Relaxed structures: B6P

In B6P, one P atom in 4 was replaced by Si or Se. All runs used one cell of 28 atoms, in which the atoms and the lattice relaxed.

B6P (R-3m), relaxed in PBEsol+D3(BJ) (GPAW):
{"group": "R-3m", "cell": {"a": 5.94, "c": 11.708}, "sites": [["B", "18h", 0.0223, 0.5111, 0.695], ["B", "18h", 0.1042, 0.2084, 0.8821], ["P", "6c", 0, 0, 0.405]]}

Si substituting for P in B6P (R-3m), 1 in 4, relaxed in PBEsol (VASP):
{"group": "R3m", "cell": {"a": 5.989, "c": 23.773}, "sites": [["B", "9b", 0.0224, 0.5112, 0.6534], ["B", "9b", 0.0234, 0.5117, 0.1518], ["B", "9b", 0.1035, 0.2069, 0.0589], ["B", "9b", 0.1059, 0.2119, 0.5587], ["B", "9b", 0.178, 0.3561, 0.6812], ["B", "9b", 0.1805, 0.361, 0.1793], ["B", "9b", 0.2078, 0.1039, 0.9417], ["B", "9b", 0.2084, 0.1042, 0.4403], ["P", "3a", 0, 0, 0.2996], ["P", "3a", 0, 0, 0.7025], ["P", "3a", 0, 0, 0.7968], ["Si", "3a", 0, 0, 0.2052]]}

Si substituting for P in B6P (R-3m), 1 in 4, relaxed in PBEsol+D3(BJ) (GPAW):
{"group": "R3m", "cell": {"a": 5.958, "c": 23.604}, "sites": [["B", "9b", 0.0225, 0.5112, 0.6534], ["B", "9b", 0.0233, 0.5117, 0.1518], ["B", "9b", 0.1033, 0.2066, 0.0591], ["B", "9b", 0.1057, 0.2114, 0.5588], ["B", "9b", 0.178, 0.356, 0.6811], ["B", "9b", 0.1805, 0.3609, 0.1793], ["B", "9b", 0.2075, 0.1038, 0.9416], ["B", "9b", 0.2081, 0.104, 0.4402], ["P", "3a", 0, 0, 0.2998], ["P", "3a", 0, 0, 0.7025], ["P", "3a", 0, 0, 0.7969], ["Si", "3a", 0, 0, 0.2052]]}

Se substituting for P in B6P (R-3m), 1 in 4, spin-polarized, relaxed in r2SCAN (VASP):
{"group": "R3m", "cell": {"a": 6.008, "c": 24.007}, "sites": [["B", "9b", 0.0217, 0.5108, 0.1509], ["B", "9b", 0.0239, 0.5119, 0.6538], ["B", "9b", 0.103, 0.2061, 0.0591], ["B", "9b", 0.1046, 0.2091, 0.5579], ["B", "9b", 0.1782, 0.3565, 0.6815], ["B", "9b", 0.1824, 0.3649, 0.1785], ["B", "9b", 0.2074, 0.1037, 0.44], ["B", "9b", 0.2095, 0.1048, 0.9416], ["P", "3a", 0, 0, 0.3117], ["P", "3a", 0, 0, 0.7023], ["P", "3a", 0, 0, 0.796], ["Se", "3a", 0, 0, 0.1998]]}

Se substituting for P in B6P (R-3m), 1 in 4, spin-polarized, relaxed in PBEsol (VASP) (doubtful):
{"group": "R3m", "cell": {"a": 6.0, "c": 23.853}, "sites": [["B", "9b", 0.0232, 0.5116, 0.6519], ["B", "9b", 0.0315, 0.5158, 0.1546], ["B", "9b", 0.1034, 0.2069, 0.5603], ["B", "9b", 0.1045, 0.209, 0.0585], ["B", "9b", 0.1775, 0.3551, 0.1824], ["B", "9b", 0.1786, 0.3572, 0.6797], ["B", "9b", 0.2054, 0.1027, 0.9406], ["B", "9b", 0.2086, 0.1043, 0.4418], ["P", "3a", 0, 0, 0.2038], ["P", "3a", 0, 0, 0.298], ["P", "3a", 0, 0, 0.6896], ["Se", "3a", 0, 0, 0.7996]]}

Se substituting for P in B6P (R-3m), 1 in 4, spin-polarized, relaxed in PBEsol+D3(BJ) (GPAW) (doubtful):
{"group": "R3m", "cell": {"a": 5.968, "c": 23.66}, "sites": [["B", "9b", 0.0217, 0.5108, 0.151], ["B", "9b", 0.024, 0.512, 0.6536], ["B", "9b", 0.1025, 0.2051, 0.0595], ["B", "9b", 0.1041, 0.2083, 0.5584], ["B", "9b", 0.1782, 0.3564, 0.6814], ["B", "9b", 0.1822, 0.3645, 0.1789], ["B", "9b", 0.2066, 0.1033, 0.4396], ["B", "9b", 0.2086, 0.1043, 0.9413], ["P", "3a", 0, 0, 0.3103], ["P", "3a", 0, 0, 0.7018], ["P", "3a", 0, 0, 0.7963], ["Se", "3a", 0, 0, 0.2006]]}
